Relaxed structures: CuI

Films of CuI with (10-10) faces were cut to different thicknesses. Each has the bulk's composition, and bare surfaces. The in-plane lattice was held at the bulk's, and all atoms relaxed.

CuI (P63mc), relaxed in PBE (GPAW):
{"group": "P6_3mc", "cell": {"a": 4.31, "c": 7.09}, "sites": [["Cu", "2b", "1/3", "2/3", 0.374], ["I", "2b", "1/3", "2/3", 0.001]]}

The (10-10) surface of CuI (P63mc), 3.7 Å film, relaxed in PBE (GPAW):
4
Lattice="4.3099 0 0 0 7.0905 0 0 0 14.2379" pbc="T T F"
I 2.155 6.921 6.264
Cu 0 1.056 6.916
Cu 2.155 4.601 7.322
I 0 3.376 7.974

The (10-10) surface of CuI (P63mc), 7.4 Å film, relaxed in PBE (GPAW):
8
Lattice="4.3099 0 0 0 7.0905 0 0 0 17.9515" pbc="T T F"
I 2.155 0 6.351
Cu 2.155 4.725 7.226
Cu 0 0.71 7.665
I 0 3.428 7.754
I 0 6.974 10.198
Cu 0 4.255 10.286
Cu 2.155 1.18 10.726
I 2.155 3.545 11.6

The (10-10) surface of CuI (P63mc), 11.1 Å film, relaxed in PBE (GPAW):
12
Lattice="4.3099 0 0 0 7.0905 0 0 0 21.665" pbc="T T F"
I 2.155 0.023 6.347
Cu 2.155 4.755 7.239
Cu 0 0.72 7.655
I 0 3.444 7.733
Cu 0 4.4 10.214
I 0 7.042 10.193
Cu 2.155 0.855 11.451
I 2.155 3.497 11.472
I 2.155 6.99 13.932
Cu 2.155 4.265 14.01
Cu 0 1.21 14.426
I 0 3.568 15.318

The (10-10) surface of CuI (P63mc), 14.9 Å film, relaxed in PBE (GPAW):
16
Lattice="4.3099 0 0 0 7.0905 0 0 0 25.3786" pbc="T T F"
I 2.155 0.033 6.341
Cu 2.155 4.765 7.231
Cu 0 0.726 7.651
I 0 3.452 7.719
Cu 0 4.413 10.194
I 0 7.054 10.19
Cu 2.155 0.864 11.432
I 2.155 3.51 11.455
Cu 2.155 4.409 13.947
I 2.155 7.055 13.924
Cu 0 0.868 15.185
I 0 3.509 15.189
Cu 0 4.271 17.728
I 0 6.997 17.66
Cu 2.155 1.22 18.147
I 2.155 3.578 19.038
